Relaxed structures: SiGe

Films of SiGe with (110) faces were cut to different thicknesses. Hydrogen caps every broken bond. The in-plane lattice was held at the bulk's, and all atoms relaxed.

The (110) surface of SiGe (F-43m), 6.0 Å film, hydrogen-capped, relaxed in PBE (GPAW):
10
Lattice="5.6132 0 0 0 3.9691 0 0 0 19.5153" pbc="T T F"
H 5.098 0 6.53
H 1.961 1.985 6.575
Ge 4.195 0 7.81
Si 2.827 1.985 7.807
Si 0.009 0 9.758
Ge 1.404 1.985 9.758
Ge 4.195 0 11.705
Si 2.827 1.985 11.708
H 1.961 1.985 12.94
H 5.098 0 12.985
